Relaxed structures: Be2RuPt

In Be2RuPt at 2 GPa, every Be atom was replaced by Mn, Fe or Zn. Each began in the structure of Be2RuPt, and the atoms and the lattice relaxed at 2 GPa within its symmetry.

Mn2RuPt (P4/mmm), at 2 GPa, spin-polarized, relaxed in PBEsol:
{"group": "P4/mmm", "cell": {"a": 3.03, "c": 5.883}, "sites": [["Mn", "2g", 0, 0, 0.2411], ["Pt", "1d", 0.5, 0.5, 0.5], ["Ru", "1c", 0.5, 0.5, 0]]}

Fe2RuPt (P4/mmm), at 2 GPa, spin-polarized, relaxed in PBEsol:
{"group": "P4/mmm", "cell": {"a": 3.063, "c": 5.451}, "sites": [["Fe", "2g", 0, 0, 0.2391], ["Pt", "1d", 0.5, 0.5, 0.5], ["Ru", "1c", 0.5, 0.5, 0]]}

Zn2RuPt (P4/mmm), at 2 GPa, relaxed in PBEsol:
{"group": "P4/mmm", "cell": {"a": 2.977, "c": 6.047}, "sites": [["Pt", "1d", 0.5, 0.5, 0.5], ["Ru", "1c", 0.5, 0.5, 0], ["Zn", "2g", 0, 0, 0.2442]]}
